Relaxed structures: CsCdZn3As3

In CsCdZn3As3, every Cd atom was replaced by Mg or Hg. Each began in the structure of CsCdZn3As3, and the atoms and the lattice relaxed within its symmetry.

CsCdZn3As3 (Pmm2), relaxed in PBEsol (VASP):
{"group": "Pmm2", "cell": {"a": 4.216, "b": 4.289, "c": 10.501}, "sites": [["As", "1a", 0, 0, 0.5166], ["As", "1d", 0.5, 0.5, 0.2081], ["As", "1d", 0.5, 0.5, 0.7896], ["Cd", "1c", 0.5, 0, 0.353], ["Cs", "1a", 0, 0, 0.9989], ["Zn", "1b", 0, 0.5, 0.3426], ["Zn", "1b", 0, 0.5, 0.6602], ["Zn", "1c", 0.5, 0, 0.6657]]}

CsCdZn3As3 (Pmm2), relaxed in PBEsol+D3 (GPAW):
{"group": "Pmm2", "cell": {"a": 4.17, "b": 4.231, "c": 10.44}, "sites": [["As", "1a", 0, 0, 0.5162], ["As", "1d", 0.5, 0.5, 0.2071], ["As", "1d", 0.5, 0.5, 0.7909], ["Cd", "1c", 0.5, 0, 0.3537], ["Cs", "1a", 0, 0, 0.999], ["Zn", "1b", 0, 0.5, 0.3428], ["Zn", "1b", 0, 0.5, 0.6594], ["Zn", "1c", 0.5, 0, 0.6656]]}

CsCdZn3As3 (Pmm2), relaxed in OFR2 (VASP):
{"group": "Pmm2", "cell": {"a": 4.202, "b": 4.276, "c": 10.573}, "sites": [["As", "1a", 0, 0, 0.5167], ["As", "1d", 0.5, 0.5, 0.2088], ["As", "1d", 0.5, 0.5, 0.7893], ["Cd", "1c", 0.5, 0, 0.3537], ["Cs", "1a", 0, 0, 0.9989], ["Zn", "1b", 0, 0.5, 0.3403], ["Zn", "1b", 0, 0.5, 0.6607], ["Zn", "1c", 0.5, 0, 0.6663]]}

CsMgZn3As3 (Pmm2), relaxed in PBEsol (VASP):
{"group": "Pmm2", "cell": {"a": 4.174, "b": 4.252, "c": 10.537}, "sites": [["As", "1a", 0, 0, 0.5091], ["As", "1d", 0.5, 0.5, 0.2153], ["As", "1d", 0.5, 0.5, 0.789], ["Cs", "1a", 0, 0, 0.0007], ["Mg", "1c", 0.5, 0, 0.3525], ["Zn", "1b", 0, 0.5, 0.346], ["Zn", "1b", 0, 0.5, 0.6612], ["Zn", "1c", 0.5, 0, 0.6607]]}

CsMgZn3As3 (Pmm2), relaxed in PBEsol+D3 (GPAW):
{"group": "Pmm2", "cell": {"a": 4.132, "b": 4.201, "c": 10.461}, "sites": [["As", "1a", 0, 0, 0.509], ["As", "1d", 0.5, 0.5, 0.214], ["As", "1d", 0.5, 0.5, 0.7904], ["Cs", "1a", 0, 0, 0.0008], ["Mg", "1c", 0.5, 0, 0.3527], ["Zn", "1b", 0, 0.5, 0.3462], ["Zn", "1b", 0, 0.5, 0.661], ["Zn", "1c", 0.5, 0, 0.6604]]}

CsHgZn3As3 (Pmm2), unstable to distortion according to a learned potential, relaxed in PBEsol (VASP):
{"group": "Pmm2", "cell": {"a": 4.224, "b": 4.314, "c": 10.456}, "sites": [["As", "1a", 0, 0, 0.5196], ["As", "1d", 0.5, 0.5, 0.2052], ["As", "1d", 0.5, 0.5, 0.7905], ["Cs", "1a", 0, 0, 0.9989], ["Hg", "1c", 0.5, 0, 0.3504], ["Zn", "1b", 0, 0.5, 0.3427], ["Zn", "1b", 0, 0.5, 0.6595], ["Zn", "1c", 0.5, 0, 0.6677]]}

CsHgZn3As3 (Pmm2), unstable to distortion according to a learned potential, relaxed in PBEsol+D3 (GPAW):
{"group": "Pmm2", "cell": {"a": 4.18, "b": 4.257, "c": 10.416}, "sites": [["As", "1a", 0, 0, 0.5199], ["As", "1d", 0.5, 0.5, 0.2036], ["As", "1d", 0.5, 0.5, 0.7919], ["Cs", "1a", 0, 0, 0.9986], ["Hg", "1c", 0.5, 0, 0.3521], ["Zn", "1b", 0, 0.5, 0.3416], ["Zn", "1b", 0, 0.5, 0.6589], ["Zn", "1c", 0.5, 0, 0.6681]]}

CsHgZn3As3 (Pmm2), unstable to distortion according to a learned potential, relaxed in OFR2 (VASP):
{"group": "Pmm2", "cell": {"a": 4.215, "b": 4.318, "c": 10.483}, "sites": [["As", "1a", 0, 0, 0.5203], ["As", "1d", 0.5, 0.5, 0.2062], ["As", "1d", 0.5, 0.5, 0.7897], ["Cs", "1a", 0, 0, 0.9984], ["Hg", "1c", 0.5, 0, 0.3508], ["Zn", "1b", 0, 0.5, 0.3415], ["Zn", "1b", 0, 0.5, 0.6595], ["Zn", "1c", 0.5, 0, 0.6682]]}

CsMgZn3As3 (Pmm2), held on the lattice of CsCdZn3As3, relaxed in r2SCAN (VASP):
{"group": "Pmm2", "cell": {"a": 4.235, "b": 4.309, "c": 10.773}, "sites": [["As", "1a", 0, 0, 0.5081], ["As", "1d", 0.5, 0.5, 0.2242], ["As", "1d", 0.5, 0.5, 0.7807], ["Cs", "1a", 0, 0, 0.0017], ["Mg", "1c", 0.5, 0, 0.3558], ["Zn", "1b", 0, 0.5, 0.3482], ["Zn", "1b", 0, 0.5, 0.6582], ["Zn", "1c", 0.5, 0, 0.6578]]}

CsMgZn3As3 (Pmm2), held on the lattice of CsCdZn3As3, relaxed in PBEsol (VASP):
{"group": "Pmm2", "cell": {"a": 4.216, "b": 4.289, "c": 10.501}, "sites": [["As", "1a", 0, 0, 0.5092], ["As", "1d", 0.5, 0.5, 0.2166], ["As", "1d", 0.5, 0.5, 0.7877], ["Cs", "1a", 0, 0, 0.0007], ["Mg", "1c", 0.5, 0, 0.3527], ["Zn", "1b", 0, 0.5, 0.3464], ["Zn", "1b", 0, 0.5, 0.6608], ["Zn", "1c", 0.5, 0, 0.6605]]}

CsMgZn3As3 (Pmm2), held on the lattice of CsCdZn3As3, relaxed in PBEsol+D3 (GPAW):
{"group": "Pmm2", "cell": {"a": 4.17, "b": 4.232, "c": 10.438}, "sites": [["As", "1a", 0, 0, 0.5091], ["As", "1d", 0.5, 0.5, 0.2153], ["As", "1d", 0.5, 0.5, 0.7891], ["Cs", "1a", 0, 0, 0.0007], ["Mg", "1c", 0.5, 0, 0.3532], ["Zn", "1b", 0, 0.5, 0.3466], ["Zn", "1b", 0, 0.5, 0.6606], ["Zn", "1c", 0.5, 0, 0.6601]]}
